Relaxed structures: KLi2AsBr6

Films of KLi2AsBr6 were cut with (10-10) or (11-20) faces. Each has the bulk's composition, and bare surfaces. Indices refer to the conventional cell of the ordered crystal (R-3). The in-plane lattice was held at the bulk's, and all atoms relaxed.

The (10-10) surface of KLi2AsBr6 (R-3), 7.7 Å film, relaxed in PBEsol (GPAW):
40
Lattice="23.4037 0 0 0 6.6774 0 0 0 18.8814" pbc="T T F"
Br 11.969 0.287 4.765
Br 9.1 3.618 5.406
Li 10.854 2.044 6.093
Li 10.609 5.392 6.131
K 14.386 5.944 6.307
Br 20.766 1.25 6.57
As 19.3 3.273 6.842
Br 17.678 5.452 6.782
Br 4.238 2.755 7.245
Br 12.36 3.788 7.416
K 7.419 2.921 7.894
Br 2.351 6.326 7.863
Br 10.047 0.43 8.116
Li 19.321 6.65 8.241
Br 20.88 4.392 8.272
Br 17.915 2.299 8.548
Br 5.881 6.344 8.686
Br 13.869 0.521 9.137
As 3.743 1.207 9.13
Li 3.815 4.558 9.314
Li 11.788 5.458 9.568
Br 1.734 2.818 9.744
As 11.86 2.131 9.752
Br 9.721 3.672 10.196
Br 21.091 1.04 10.333
Li 19.685 3.367 10.641
Br 18.126 5.624 10.61
Br 5.555 2.909 10.766
K 8.184 0.418 10.987
Br 13.251 3.69 11.019
Br 3.242 6.228 11.465
Br 11.365 0.583 11.637
As 19.707 0.066 12.039
Br 21.329 4.564 12.1
Br 18.24 2.088 12.311
K 1.217 4.072 12.574
Li 4.748 1.295 12.789
Li 4.993 4.624 12.75
Br 6.503 6.398 13.475
Br 3.633 3.051 14.117
